Relaxed structures from a DFT study of interstitial B in AlSb (F-43m)

They can include metastable forms and reference structures, such as a clean host or a free molecule. Learned potentials proposed many of the starting structures, and made any amorphous part.

A periodic cell (Al27BSb27, charge +3), relaxed in r2SCAN+rVV10:
55
Lattice="9.2372 0 -9.2372 0 9.2372 -9.2372 9.2372 9.2372 0" pbc="T T T"
Al 15.309 15.303 -18.283
Sb 10.586 10.602 -17.12
Sb 17.069 17.046 -16.986
Sb 13.725 13.758 -16.822
Sb 13.776 10.823 -13.91
Sb 10.742 13.83 -13.854
Sb 10.8 7.718 -13.826
Sb 7.713 10.78 -13.828
Sb 16.934 13.866 -13.84
Sb 13.862 16.935 -13.841
Al 15.411 9.342 -12.393
Al 6.168 6.175 -12.303
Al 9.246 9.242 -12.294
Al 12.299 12.346 -12.279
Sb 10.805 4.66 -10.78
Sb 7.704 7.708 -10.783
Sb 4.653 10.8 -10.759
Sb 10.795 10.771 -10.769
Sb 13.868 13.866 -10.776
Sb 13.953 7.681 -10.743
Sb 7.657 13.889 -10.688
Sb 17.104 10.702 -10.627
Sb 10.721 17.102 -10.609
Al 9.244 6.186 -9.261
Al 6.154 3.077 -9.194
Al 3.089 6.146 -9.184
Al 6.178 9.241 -9.249
Al 12.357 9.28 -9.216
Al 9.291 12.317 -9.206
Sb 7.722 4.635 -7.727
Sb 4.642 7.718 -7.705
Sb 10.81 7.698 -7.74
Sb 7.69 10.792 -7.719
Sb 13.866 10.793 -7.673
Sb 10.805 13.842 -7.671
Al 9.191 3.026 -6.215
Al 6.139 6.124 -6.195
Al 3.015 9.209 -6.229
Al 9.281 9.27 -6.22
Al 6.154 0.048 -6.14
Al 3.092 3.076 -6.137
Al 0.072 6.141 -6.134
Al 12.267 6.2 -6.105
Al 6.192 12.317 -6.136
Sb 7.684 7.732 -4.686
Sb 4.637 4.614 -4.634
Sb 10.783 10.774 -4.635
Al 3.094 0.066 -3.075
Al 0.069 3.086 -3.082
Al 6.158 3.104 -3.097
Al 3.134 6.154 -3.108
Al 9.256 6.219 -3.077
Al 7.715 7.75 -1.384
Al 3 3.019 -0.044
B 9.234 9.202 -0.034

A periodic cell (Al27BSb27, charge +1), relaxed in r2SCAN+rVV10:
55
Lattice="9.2372 0 -9.2372 0 9.2372 -9.2372 9.2372 9.2372 0" pbc="T T T"
Al 15.381 15.371 -18.397
Sb 10.604 10.638 -17.108
Sb 17.086 17.088 -17.01
Sb 13.791 13.811 -16.901
Al 12.264 9.252 -15.443
Al 15.398 12.33 -15.385
Sb 13.835 10.804 -13.873
Sb 10.812 13.81 -13.915
Sb 10.794 7.721 -13.841
Sb 7.709 10.792 -13.84
Sb 16.935 13.867 -13.847
Sb 13.859 16.94 -13.848
Al 6.165 6.171 -12.304
Al 12.323 6.162 -12.31
Al 9.241 9.245 -12.303
Al 15.39 9.282 -12.319
Al 12.325 12.328 -12.309
Al 9.311 15.369 -12.33
Sb 10.778 4.638 -10.771
Sb 7.7 7.714 -10.769
Sb 4.63 10.791 -10.764
Sb 10.783 10.791 -10.777
Sb 7.712 13.847 -10.76
Sb 13.86 13.866 -10.77
Sb 13.846 7.708 -10.744
Sb 17.1 10.688 -10.61
Sb 10.696 17.089 -10.62
Al 6.173 3.064 -9.198
Al 3.078 6.175 -9.193
Al 9.231 6.168 -9.237
B 0.013 9.225 -9.219
Al 6.165 9.245 -9.229
Al 12.294 9.253 -9.218
Al 9.255 12.303 -9.215
Sb 7.697 4.636 -7.691
Sb 4.628 7.722 -7.677
Sb 10.772 7.699 -7.699
Sb 7.692 10.79 -7.688
Sb 13.843 10.786 -7.687
Sb 10.787 13.853 -7.685
Al 6.171 0.042 -6.159
Al 9.22 3.031 -6.219
Al 0.04 6.174 -6.155
Al 12.317 6.171 -6.156
Al 9.254 9.254 -6.177
Al 3.095 3.096 -6.138
Al 6.159 6.162 -6.148
Sb 4.629 4.636 -4.604
Sb 7.728 7.708 -4.627
Sb 10.784 10.786 -4.626
Al 3.073 0.041 -3.062
Al 0.037 3.068 -3.06
Al 6.154 3.085 -3.079
Al 7.754 7.722 -1.484
Al 3.015 3.031 -0.015

A periodic cell (Al27BSb27, charge -1), relaxed in r2SCAN+rVV10:
55
Lattice="9.2372 0 -9.2372 0 9.2372 -9.2372 9.2372 9.2372 0" pbc="T T T"
Al 15.591 15.592 -18.345
Sb 10.587 10.963 -17.071
Sb 13.94 13.914 -16.968
Sb 17.103 17.062 -16.584
Al 15.247 12.204 -15.368
Al 6.184 9.358 -15.294
Al 9.191 6.048 -15.163
Sb 13.534 10.551 -14.133
Sb 10.789 13.838 -13.924
Sb 13.937 16.915 -13.933
Sb 7.738 10.87 -13.761
Sb 16.834 13.69 -13.796
Sb 10.723 7.584 -13.628
Al 15.253 9.32 -12.46
Al 12.324 12.218 -12.431
Al 18.468 12.275 -12.27
Al 15.378 15.345 -12.305
Al 12.38 6.152 -12.18
Al 9.223 9.248 -12.23
Sb 10.984 16.896 -11.175
Sb 7.652 7.69 -10.76
Sb 16.885 10.713 -10.82
Sb 4.645 10.818 -10.816
Sb 13.811 13.777 -10.829
Sb 10.769 4.61 -10.749
Sb 13.941 7.746 -10.714
Sb 10.786 10.816 -10.739
Sb 7.773 13.995 -10.734
Al 15.402 12.308 -9.259
Al 12.27 15.423 -9.35
Al 9.227 6.172 -9.23
Al 6.132 9.257 -9.242
Al 12.343 9.267 -9.218
Al 9.255 12.375 -9.206
B 0.756 8.512 -7.857
Sb 4.523 7.723 -7.788
Sb 7.614 4.689 -7.713
Sb 10.781 7.72 -7.707
Sb 7.671 10.816 -7.717
Sb 13.867 10.824 -7.663
Sb 10.747 13.975 -7.683
Al 2.404 8.783 -6.563
Al 3.073 3.177 -6.186
Al 9.155 3.168 -6.185
Al 6.064 6.241 -6.208
Al 12.335 6.159 -6.203
Al 9.226 9.271 -6.193
Sb 7.646 7.749 -4.682
Sb 10.778 10.84 -4.675
Sb 4.624 4.672 -4.595
Al 3.22 0.084 -3.284
Al 9.229 6.169 -3.23
Al 6.205 3.204 -3.014
Al 9.53 9.22 -0.473
Al 3.119 3.105 -0.015

A periodic cell (Al27BSb27, charge -1, atomic moments summing to 0.8 μB), relaxed in r2SCAN+rVV10:
55
Lattice="9.2372 0 -9.2372 0 9.2372 -9.2372 9.2372 9.2372 0" pbc="T T T"
Al 9.432 9.419 -18.134
Sb 14.143 14.102 -17.021
Sb 16.989 17.002 -16.9
B 10.373 10.385 -16.548
Sb 11.905 12.017 -16.419
Al 11.933 9.247 -15.574
Al 9.222 11.938 -15.55
Al 12.265 15.233 -15.443
Al 18.407 15.341 -15.376
Al 15.31 18.396 -15.38
Sb 13.759 10.673 -13.936
Sb 10.617 13.777 -13.899
Sb 13.749 16.846 -13.869
Sb 10.69 7.659 -13.837
Sb 7.63 10.685 -13.848
Sb 16.882 13.784 -13.845
Al 12.255 12.279 -12.395
Al 9.159 9.17 -12.273
Al 15.412 9.285 -12.319
Al 15.34 15.349 -12.323
Al 9.268 15.43 -12.272
Sb 10.769 4.664 -10.865
Sb 4.694 10.745 -10.888
Sb 13.853 7.731 -10.821
Sb 10.736 10.744 -10.797
Sb 13.793 13.794 -10.809
Sb 7.723 13.857 -10.808
Sb 7.633 7.622 -10.731
Sb 17.009 10.729 -10.68
Sb 10.742 17.027 -10.672
Al 15.383 12.301 -9.265
Al 12.301 15.381 -9.268
Al 9.222 6.094 -9.217
Al 6.111 9.213 -9.215
Al 12.289 9.217 -9.25
Al 9.22 12.293 -9.243
Sb 7.714 4.524 -7.672
Sb 10.775 7.646 -7.706
Sb 4.514 7.724 -7.683
Sb 7.682 10.747 -7.702
Sb 13.837 10.752 -7.71
Sb 10.747 13.853 -7.706
Al 6.152 6.162 -6.19
Al 9.224 9.189 -6.165
Al 6.091 12.272 -6.188
Al 12.294 12.3 -6.181
Sb 4.607 4.618 -4.656
Sb 7.682 7.683 -4.602
Sb 10.758 10.757 -4.637
Al 6.189 3.094 -3.144
Al 3.083 6.19 -3.138
Al 12.274 9.206 -3.081
Al 9.216 12.266 -3.066
Al 3.448 3.405 -0.336
Al 6.356 6.353 -0.129

A periodic cell (Al27BSb27, atomic moments summing to 0.4 μB), relaxed in r2SCAN+rVV10:
55
Lattice="9.2372 0 -9.2372 0 9.2372 -9.2372 9.2372 9.2372 0" pbc="T T T"
Al 15.411 15.415 -18.395
Sb 10.571 10.6 -17.141
Sb 13.792 13.804 -16.936
Sb 17.024 17.095 -16.902
Al 12.25 9.241 -15.458
Al 9.241 6.169 -15.384
Al 15.37 12.315 -15.39
Al 12.305 15.37 -15.404
Sb 13.842 10.758 -13.865
Sb 10.778 13.803 -13.914
Sb 16.928 13.843 -13.854
Sb 13.854 16.898 -13.858
Sb 10.781 7.709 -13.844
Sb 7.689 10.797 -13.839
Al 6.166 6.149 -12.307
Al 12.33 6.18 -12.3
Al 3.12 9.246 -12.341
Al 9.235 9.25 -12.312
Al 15.433 9.258 -12.274
Al 12.319 12.312 -12.336
Al 9.317 15.413 -12.3
Sb 10.779 4.636 -10.785
Sb 7.693 7.709 -10.778
Sb 4.633 10.795 -10.785
Sb 10.78 10.79 -10.777
Sb 13.856 13.843 -10.781
Sb 13.854 7.716 -10.731
Sb 7.729 13.879 -10.744
Sb 10.807 17.092 -10.681
Sb 17.072 10.773 -10.626
Al 6.151 3.073 -9.201
Al 3.09 6.169 -9.232
Al 9.227 6.159 -9.244
Al 6.159 9.25 -9.237
Al 12.292 9.249 -9.218
Al 9.251 12.311 -9.218
Sb 7.688 4.635 -7.691
Sb 4.627 7.71 -7.689
Sb 10.767 7.689 -7.701
Sb 7.691 10.79 -7.69
Sb 13.838 10.782 -7.674
Sb 10.782 13.874 -7.691
Al 9.213 3.008 -6.235
Al 9.252 9.251 -6.177
Al 6.13 0.014 -6.115
Al 3.089 3.11 -6.141
Al 6.172 6.181 -6.141
Sb 4.633 4.647 -4.602
Sb 7.74 7.716 -4.616
Sb 10.795 10.782 -4.627
Al 0.028 3.071 -3.076
Al 6.175 3.114 -3.06
Al 7.923 7.872 -1.313
Al 2.999 3.007 -0.025
B 9.193 9.192 -0.031

A periodic cell (Al27BSb27, charge +2, atomic moments summing to 0.4 μB), relaxed in r2SCAN+rVV10:
55
Lattice="9.2372 0 -9.2372 0 9.2372 -9.2372 9.2372 9.2372 0" pbc="T T T"
Al 15.351 15.343 -18.37
Sb 10.598 10.625 -17.106
Sb 17.084 17.074 -16.991
Sb 13.777 13.798 -16.881
Sb 13.799 10.82 -13.895
Sb 10.786 13.824 -13.888
Sb 10.794 7.719 -13.835
Sb 7.713 10.788 -13.832
Sb 16.934 13.862 -13.845
Sb 13.857 16.938 -13.844
Al 15.383 9.317 -12.355
Al 6.166 6.172 -12.306
Al 9.244 9.241 -12.298
Al 12.31 12.336 -12.292
Al 9.292 15.395 -12.322
Sb 10.789 4.644 -10.775
Sb 7.703 7.709 -10.777
Sb 13.879 7.706 -10.76
Sb 4.638 10.79 -10.764
Sb 10.785 10.783 -10.773
Sb 13.862 13.868 -10.775
Sb 7.705 13.868 -10.745
Sb 17.101 10.703 -10.617
Sb 10.703 17.093 -10.616
Al 6.167 3.077 -9.191
Al 3.084 6.161 -9.186
Al 9.238 6.174 -9.248
Al 6.174 9.24 -9.241
Al 12.315 9.261 -9.214
Al 9.268 12.305 -9.205
B 9.244 18.454 -9.239
Sb 7.71 4.644 -7.698
Sb 4.636 7.722 -7.69
Sb 10.781 7.697 -7.708
Sb 7.692 10.785 -7.696
Sb 13.855 10.787 -7.687
Sb 10.797 13.845 -7.681
Al 9.205 3.033 -6.213
Al 6.15 6.152 -6.159
Al 3.023 9.227 -6.217
Al 9.261 9.256 -6.183
Al 6.159 0.047 -6.147
Al 3.097 3.082 -6.144
Al 0.059 6.147 -6.143
Al 12.301 6.181 -6.139
Al 6.176 12.321 -6.149
Sb 4.633 4.622 -4.622
Sb 7.71 7.715 -4.624
Sb 10.786 10.781 -4.635
Al 3.078 0.052 -3.071
Al 0.057 3.074 -3.079
Al 6.151 3.091 -3.086
Al 3.101 6.146 -3.097
Al 7.74 7.765 -1.414
Al 3.013 3.021 -0.032

A periodic cell (Al27BSb27, atomic moments summing to 0.5 μB), relaxed in r2SCAN+rVV10:
55
Lattice="9.2372 0 -9.2372 0 9.2372 -9.2372 9.2372 9.2372 0" pbc="T T T"
Sb 13.909 13.845 -16.98
Sb 16.962 16.899 -16.951
Sb 10.773 10.778 -16.933
Al 12.332 9.259 -15.386
Al 15.416 12.336 -15.389
Al 12.361 15.225 -15.303
Sb 7.684 10.746 -13.852
Sb 13.858 10.824 -13.861
Sb 17.043 13.82 -13.9
Sb 13.85 17.024 -13.857
Sb 10.799 7.714 -13.849
Sb 10.656 13.82 -13.819
B 13.861 14.519 -13.827
Al 15.372 15.242 -12.394
Al 3.036 9.232 -12.261
Al 9.224 9.209 -12.304
Al 15.378 9.261 -12.327
Al 12.299 12.345 -12.339
Sb 10.784 4.633 -10.758
Sb 7.643 7.636 -10.843
Sb 13.849 7.718 -10.785
Sb 4.623 10.754 -10.76
Sb 10.776 10.757 -10.783
Sb 16.936 10.783 -10.783
Sb 7.68 13.819 -10.775
Sb 10.744 16.901 -10.763
Sb 13.8 13.85 -10.741
Al 3.069 6.167 -9.198
Al 9.243 6.195 -9.232
Al 6.189 9.208 -9.25
Al 12.286 9.207 -9.221
Al 18.471 9.239 -9.239
Al 3.08 12.306 -9.239
Al 9.24 12.281 -9.238
Al 15.389 12.308 -9.24
Sb 7.688 4.633 -7.721
Sb 4.624 7.716 -7.692
Sb 7.712 10.749 -7.693
Sb 13.852 10.754 -7.714
Sb 10.795 13.819 -7.699
Sb 10.847 7.631 -7.622
Al 9.181 3.05 -6.184
Al 3.1 3.054 -6.152
Al 0.069 6.159 -6.171
Al 6.152 6.153 -6.163
Al 9.261 9.202 -6.168
Al 15.435 9.229 -6.214
Sb 4.619 4.614 -4.619
Sb 7.672 7.716 -4.627
Sb 10.791 10.75 -4.623
Al 0.051 3.055 -3.062
Al 6.14 3.053 -3.086
Al 3.086 6.153 -3.076
Al 9.164 6.16 -3.067
Al 6.165 6.166 -0.043

A periodic cell (Al27BSb27, atomic moments summing to 0.5 μB), relaxed in r2SCAN+rVV10:
55
Lattice="9.2372 0 -9.2372 0 9.2372 -9.2372 9.2372 9.2372 0" pbc="T T T"
Sb 13.881 13.841 -16.976
Sb 10.752 10.786 -16.924
Sb 16.937 16.903 -16.943
Al 12.308 9.268 -15.374
Al 15.405 12.344 -15.394
Al 12.372 15.214 -15.267
Sb 13.854 10.828 -13.865
Sb 16.994 13.849 -13.883
Sb 10.776 7.727 -13.835
Sb 7.663 10.744 -13.84
Sb 10.615 13.848 -13.82
Sb 13.833 17.012 -13.824
B 13.849 14.458 -13.732
Al 12.361 12.452 -12.392
Al 12.305 6.162 -12.307
Al 9.242 9.255 -12.276
Al 15.363 9.27 -12.318
Al 15.372 15.299 -12.339
Sb 10.761 4.641 -10.754
Sb 7.666 7.679 -10.806
Sb 13.83 7.727 -10.779
Sb 4.608 10.76 -10.751
Sb 10.821 10.83 -10.809
Sb 16.918 10.792 -10.773
Sb 7.661 13.832 -10.761
Sb 13.814 13.887 -10.69
Sb 10.726 16.911 -10.746
Al 15.373 6.169 -9.268
Al 6.142 3.069 -9.21
Al 12.292 3.073 -9.239
Al 3.046 6.186 -9.167
Al 9.244 6.206 -9.206
Al 6.18 9.232 -9.226
Al 12.262 9.23 -9.227
Al 18.448 9.246 -9.226
Al 9.251 12.298 -9.248
Sb 7.675 4.647 -7.704
Sb 4.612 7.734 -7.673
Sb 7.725 10.772 -7.691
Sb 13.835 10.755 -7.693
Sb 10.777 13.833 -7.674
Sb 10.86 7.636 -7.605
Al 9.156 3.05 -6.17
Al 0.041 6.169 -6.154
Al 9.259 9.208 -6.168
Al 15.411 9.22 -6.193
Al 3.085 3.062 -6.135
Al 6.137 6.165 -6.146
Sb 4.606 4.622 -4.605
Sb 7.659 7.735 -4.622
Sb 10.768 10.764 -4.608
Al 0.017 3.075 -3.059
Al 6.128 3.061 -3.075
Al 3.014 0.004 -3.01
Al 9.136 6.18 -3.05

A periodic cell (Al27BSb27, charge -1), relaxed in r2SCAN+rVV10:
55
Lattice="9.2372 0 -9.2372 0 9.2372 -9.2372 9.2372 9.2372 0" pbc="T T T"
Sb 13.662 13.968 -17.086
Sb 16.814 16.844 -16.875
Sb 10.28 10.653 -16.713
Al 9.194 6.132 -15.273
Sb 10.893 7.76 -14.064
Sb 16.714 13.667 -14.13
Sb 13.759 10.79 -13.906
Sb 10.678 13.842 -13.804
Sb 7.582 10.712 -13.724
Sb 13.785 16.953 -13.747
Al 12.164 6.182 -12.371
Al 9.326 9.1 -12.425
Al 15.293 9.257 -12.392
Al 18.311 12.347 -12.414
Al 15.391 15.257 -12.433
Al 12.284 12.305 -12.325
Al 6.184 12.4 -12.246
Al 3.153 9.388 -12.082
Sb 7.805 7.501 -10.931
Sb 13.785 7.691 -10.85
Sb 10.722 4.524 -10.812
Sb 10.762 10.726 -10.824
Sb 16.814 10.786 -10.822
Sb 13.797 13.875 -10.784
Sb 7.754 13.891 -10.705
Sb 10.755 17.026 -10.687
Sb 4.922 10.863 -10.5
Al 15.33 6.187 -9.298
Al 6.464 9.043 -9.312
Al 9.247 6.066 -9.228
Al 3.075 6.206 -9.198
Al 12.3 9.218 -9.247
Al 18.232 9.176 -9.238
Al 9.341 12.306 -9.228
Al 15.315 12.318 -9.233
Al 11.772 2.967 -8.956
B 4.472 11.641 -8.348
Sb 4.676 7.802 -7.779
Sb 7.584 4.658 -7.676
Sb 10.77 7.657 -7.698
Sb 7.907 10.655 -7.739
Sb 13.806 10.766 -7.672
Sb 10.783 13.9 -7.646
Al 3.615 10.159 -7.061
Al 5.907 12.01 -6.642
Al 3.078 3.104 -6.115
Al 12.219 6.146 -6.072
Al 6.09 6.247 -6.127
Al 9.357 9.219 -6.079
Al 15.315 9.209 -6.115
Al 8.97 3.128 -6.003
Sb 4.603 4.659 -4.566
Sb 7.701 7.734 -4.601
Sb 10.824 10.808 -4.51
Al 9.241 6.234 -3.015

A periodic cell (Al27BSb27, charge -1, atomic moments summing to 0.9 μB), relaxed in r2SCAN+rVV10:
55
Lattice="9.2372 0 -9.2372 0 9.2372 -9.2372 9.2372 9.2372 0" pbc="T T T"
Sb 10.556 10.773 -16.94
Sb 13.766 13.967 -16.937
Sb 16.884 16.887 -16.925
Al 9.239 6.205 -15.292
Sb 10.902 7.834 -14.033
Sb 16.846 13.814 -13.933
Sb 13.8 16.889 -13.877
Sb 7.622 10.733 -13.83
Sb 10.678 13.795 -13.815
Sb 13.781 10.761 -13.668
Al 12.159 6.192 -12.383
Al 9.284 9.145 -12.419
Al 15.354 9.182 -12.268
Al 18.407 12.334 -12.32
Al 15.352 15.342 -12.345
Al 12.223 12.313 -12.216
Sb 7.739 7.625 -10.874
Sb 4.576 10.713 -10.861
Sb 10.794 4.563 -10.761
Sb 13.785 7.642 -10.789
Sb 16.869 10.781 -10.774
Sb 7.627 13.801 -10.767
Sb 10.711 16.933 -10.799
Sb 10.681 10.734 -10.745
Sb 13.784 13.886 -10.739
Al 6.222 9.21 -9.372
Al 9.213 6.092 -9.267
Al 15.363 6.156 -9.263
Al 18.371 9.19 -9.256
Al 3.026 6.222 -9.202
Al 12.278 9.207 -9.242
Al 3.043 12.153 -9.194
Al 9.199 12.309 -9.198
Al 15.327 12.315 -9.227
B 4.838 11.692 -7.919
Sb 4.64 7.802 -7.779
Sb 7.608 4.647 -7.689
Sb 10.732 7.65 -7.712
Sb 7.683 10.721 -7.712
Sb 13.794 10.764 -7.697
Sb 10.72 13.896 -7.684
Al 3.742 10.154 -6.866
Al 6.069 6.221 -6.171
Al 9.225 9.2 -6.174
Al 15.339 9.211 -6.177
Al 12.264 12.332 -6.172
Al 9.094 3.075 -6.136
Al 12.176 6.13 -6.09
Al 6.034 12.161 -6.141
Sb 4.549 4.654 -4.633
Sb 7.658 7.695 -4.617
Sb 10.713 10.79 -4.636
Al 6.072 3.073 -3.117
Al 9.153 6.127 -3.057
Al 12.248 9.205 -3.143

A periodic cell (Al27BSb27, atomic moments summing to 0.4 μB), relaxed in r2SCAN+rVV10:
55
Lattice="9.2372 0 -9.2372 0 9.2372 -9.2372 9.2372 9.2372 0" pbc="T T T"
Sb 13.74 13.932 -17.034
Sb 16.815 16.862 -16.884
Sb 10.393 10.696 -16.815
Al 9.208 6.156 -15.304
Al 12.216 15.39 -15.291
Sb 10.872 7.815 -14.085
Sb 16.771 13.727 -14.054
Sb 13.764 10.771 -13.842
Sb 10.689 13.818 -13.815
Sb 13.798 16.953 -13.755
Sb 7.569 10.738 -13.746
Al 12.18 6.233 -12.422
Al 9.303 9.14 -12.434
Al 15.33 9.227 -12.361
Al 18.337 12.32 -12.383
Al 15.367 15.273 -12.391
Al 12.254 12.296 -12.287
Al 3.1 9.338 -12.124
Sb 10.714 4.61 -10.861
Sb 7.795 7.536 -10.938
Sb 13.78 7.692 -10.841
Sb 10.722 10.726 -10.79
Sb 16.828 10.781 -10.803
Sb 13.788 13.857 -10.772
Sb 7.741 13.881 -10.725
Sb 10.744 16.982 -10.703
Sb 4.835 10.851 -10.521
Al 6.404 9.04 -9.305
Al 18.266 9.166 -9.252
Al 9.223 6.093 -9.227
Al 3.052 6.174 -9.201
Al 12.293 9.222 -9.248
Al 9.281 12.302 -9.21
Al 15.315 12.308 -9.231
Al 11.85 3.047 -9.083
B 4.533 11.616 -8.303
Sb 4.665 7.755 -7.782
Sb 7.596 4.64 -7.689
Sb 10.772 7.652 -7.702
Sb 7.823 10.659 -7.719
Sb 13.801 10.762 -7.683
Sb 10.761 13.877 -7.654
Al 3.664 10.097 -6.996
Al 5.975 12.075 -6.427
Al 3.071 3.093 -6.134
Al 6.101 6.216 -6.138
Al 9.329 9.203 -6.083
Al 15.313 9.223 -6.127
Al 9.011 3.109 -6.042
Sb 4.584 4.657 -4.591
Sb 7.695 7.706 -4.606
Sb 10.81 10.802 -4.534
Al 6.146 3.177 -3.017
Al 9.237 6.201 -3.039
Al 6.108 6.19 -0.086

A periodic cell (Al64BSb64, charge +2, atomic moments summing to 0.4 μB), relaxed in r2SCAN+rVV10:
129
Lattice="-12.3163 0 12.3163 0 12.3163 12.3163 -12.3163 12.3163 0" pbc="T T T"
Al -3.076 3.064 0.043
Al -6.156 6.16 0.005
Al -9.251 9.237 0.047
Al -0.025 3.023 3.023
Al -9.298 12.3 3.021
Al -3.081 0.044 3.073
Al -6.167 3.093 3.099
Al -9.215 6.141 3.101
Al -3.087 6.165 3.082
Al -12.267 9.228 3.075
Al -6.152 9.229 3.082
Sb -4.613 4.624 4.622
Sb -7.69 7.702 4.624
Sb -10.772 10.78 4.631
Sb -13.856 13.859 4.632
Al -9.218 3.092 6.148
Al -0.017 6.137 6.138
Al -3.098 9.22 6.145
Al -6.187 12.303 6.132
Al -9.253 15.388 6.147
Al -3.089 3.084 6.168
Al -12.31 6.156 6.162
Al -6.161 6.152 6.153
Al -15.395 9.238 6.166
Al -9.231 9.226 6.167
Al -18.474 12.315 6.163
Al -12.323 12.309 6.168
Sb -7.692 4.624 7.7
Sb -10.779 7.7 7.701
Sb -4.621 7.694 7.69
Sb -13.86 10.774 7.703
Sb -7.699 10.784 7.707
Sb -16.935 13.854 7.701
Sb -10.781 13.855 7.696
Sb -13.854 16.934 7.709
Al -9.253 0.046 9.241
Al -12.27 3.064 9.236
Al -6.152 3.084 9.23
Al -15.395 6.161 9.238
Al -9.231 6.164 9.228
Al -3.099 6.152 9.223
Al -18.474 9.239 9.239
Al -12.316 9.239 9.239
Al -6.162 9.216 9.219
Al -15.395 12.317 9.24
Al -9.249 12.316 9.241
Al -12.318 15.386 9.243
Al -6.182 15.414 9.248
Al -9.231 18.462 9.249
Sb -10.775 4.628 10.776
Sb -13.86 7.702 10.771
Sb -7.699 7.705 10.78
Sb -16.933 10.775 10.772
Sb -10.78 10.779 10.778
Sb -4.61 10.783 10.786
Sb -20.005 13.86 10.778
Sb -13.857 13.855 10.779
Sb -7.703 13.855 10.774
Sb -16.93 16.934 10.784
Sb -10.777 16.93 10.777
Sb -13.853 20.017 10.793
Al -1.471 10.868 10.906
Al -9.298 3.02 12.295
Al -6.192 6.128 12.305
Al -12.324 6.165 12.307
Al -15.394 9.24 12.313
Al -9.247 9.239 12.314
B -24.619 12.313 12.322
Al -18.469 12.31 12.309
Al -12.316 12.317 12.317
Al -6.176 12.336 12.338
Al -15.395 15.385 12.317
Al -9.237 15.392 12.328
Al -12.295 18.452 12.343
Al -15.424 21.521 12.403
Sb -23.259 13.7 13.694
Sb -20.061 16.893 13.847
Sb -13.701 23.242 13.791
Sb -13.856 4.629 13.856
Sb -16.932 7.702 13.852
Sb -10.781 7.695 13.85
Sb -20.007 10.782 13.86
Sb -13.856 10.779 13.852
Sb -7.702 10.772 13.853
Sb -16.942 13.855 13.853
Sb -10.776 13.854 13.857
Sb -4.638 13.866 13.867
Sb -13.862 16.929 13.859
Sb -7.694 16.934 13.856
Sb -16.976 19.977 13.907
Sb -10.761 19.988 13.872
Al -9.253 6.145 15.386
Al -12.318 9.239 15.383
Al -6.184 9.244 15.417
Al -15.394 12.317 15.382
Al -9.235 12.322 15.393
Al -18.491 15.385 15.384
Al -12.307 15.393 15.395
Al -15.387 18.453 15.413
Sb -13.852 7.705 16.931
Sb -16.931 10.786 16.93
Sb -10.775 10.772 16.925
Sb -20.061 13.848 16.894
Sb -13.864 13.859 16.927
Sb -7.695 13.851 16.937
Sb -23.111 16.898 16.898
Sb -16.955 16.93 16.93
Sb -10.776 16.933 16.938
Sb -20.029 20 16.934
Sb -13.862 20.031 16.919
Sb -16.917 23.087 16.919
Al -12.298 12.334 18.445
Al -9.231 9.244 18.463
Al -15.388 15.41 18.456
Al -18.48 18.475 18.474
Sb -13.853 10.787 20.007
Sb -16.969 13.901 19.987
Sb -10.769 13.863 19.987
Sb -20.027 16.934 20.001
Sb -13.861 16.915 20.033
Sb -23.066 19.995 19.997
Sb -16.942 20.011 20.012
Sb -20.038 23.09 20.037
Al -15.407 12.391 21.528
Al -24.577 21.552 21.546
Sb -16.916 16.916 23.09
Sb -20.036 20.035 23.091
Sb -13.693 13.777 23.254
Sb -23.173 23.25 23.254
